Relaxed structures: Hf4AuGeC2

In Hf4AuGeC2, a fraction x of the Ge atoms was replaced by Si. Every composition used one cell of 16 atoms with 2 of these sites, and the atoms and the lattice relaxed.

Hf4AuGeC2 (Amm2), relaxed in r2SCAN:
{"group": "Amm2", "cell": {"a": 13.722, "b": 3.294, "c": 5.703}, "sites": [["Au", "2a", 0, 0, 0.9999], ["C", "4c", 0.2553, 0, 0.6667], ["Ge", "2b", 0.5, 0, 0.333], ["Hf", "4c", 0.1617, 0, 0.3334], ["Hf", "4c", 0.3458, 0, 0.0001]]}

Hf4AuGeC2 (Amm2), relaxed in PBEsol:
{"group": "Amm2", "cell": {"a": 13.71, "b": 3.259, "c": 5.645}, "sites": [["Au", "2a", 0, 0, 0.0003], ["C", "4c", 0.2546, 0, 0.6667], ["Ge", "2b", 0.5, 0, 0.3329], ["Hf", "4c", 0.1617, 0, 0.3333], ["Hf", "4c", 0.3451, 0, 0.0001]]}

Hf4AuGeC2 (Amm2), relaxed in r2SCAN+D3(BJ)-ATM:
{"group": "Amm2", "cell": {"a": 13.691, "b": 3.285, "c": 5.688}, "sites": [["Au", "2a", 0, 0, 0.9999], ["C", "4c", 0.2553, 0, 0.6667], ["Ge", "2b", 0.5, 0, 0.3331], ["Hf", "4c", 0.1616, 0, 0.3334], ["Hf", "4c", 0.3459, 0, 0.0001]]}

Hf8Au2SiGeC4 (Imm2), relaxed in PBEsol:
{"group": "Imm2", "cell": {"a": 3.254, "b": 27.348, "c": 5.636}, "sites": [["Au", "4d", 0, 0.25, 0.9998], ["C", "4d", 0, 0.1225, 0.3331], ["C", "4d", 0, 0.3779, 0.3336], ["Ge", "2a", 0, 0, 0.6634], ["Hf", "4d", 0, 0.0762, 0.0012], ["Hf", "4d", 0, 0.1687, 0.6672], ["Hf", "4d", 0, 0.3311, 0.6662], ["Hf", "4d", 0, 0.4231, 0.9987], ["Si", "2b", 0, 0.5, 0.6705]]}

Hf8Au2SiGeC4 (Imm2), relaxed in r2SCAN+D3(BJ)-ATM:
{"group": "Imm2", "cell": {"a": 3.28, "b": 27.316, "c": 5.679}, "sites": [["Au", "4d", 0, 0.25, 0.9997], ["C", "4d", 0, 0.1222, 0.6669], ["C", "4d", 0, 0.3782, 0.6665], ["Ge", "2a", 0, 0, 0.3373], ["Hf", "4d", 0, 0.0758, 0.9987], ["Hf", "4d", 0, 0.1688, 0.3328], ["Hf", "4d", 0, 0.3311, 0.334], ["Hf", "4d", 0, 0.4234, 0.0014], ["Si", "2b", 0, 0.5, 0.3293]]}

Hf4AuSiC2 (Amm2), relaxed in r2SCAN:
{"group": "Amm2", "cell": {"a": 13.662, "b": 3.283, "c": 5.682}, "sites": [["Au", "2a", 0, 0, 0.9995], ["C", "4c", 0.2567, 0, 0.6667], ["Hf", "4c", 0.1631, 0, 0.3334], ["Hf", "4c", 0.3492, 0, 0.0001], ["Si", "2b", 0.5, 0, 0.3334]]}

Hf4AuSiC2 (Amm2), relaxed in PBEsol:
{"group": "Amm2", "cell": {"a": 13.643, "b": 3.249, "c": 5.625}, "sites": [["Au", "2a", 0, 0, 0.0001], ["C", "4c", 0.2561, 0, 0.6666], ["Hf", "4c", 0.1631, 0, 0.3333], ["Hf", "4c", 0.3486, 0, 0], ["Si", "2b", 0.5, 0, 0.3332]]}

Hf4AuSiC2 (Amm2), relaxed in r2SCAN+D3(BJ)-ATM:
{"group": "Amm2", "cell": {"a": 13.631, "b": 3.275, "c": 5.668}, "sites": [["Au", "2a", 0, 0, 0.9996], ["C", "4c", 0.2566, 0, 0.6667], ["Hf", "4c", 0.1629, 0, 0.3334], ["Hf", "4c", 0.3493, 0, 0.0001], ["Si", "2b", 0.5, 0, 0.3334]]}
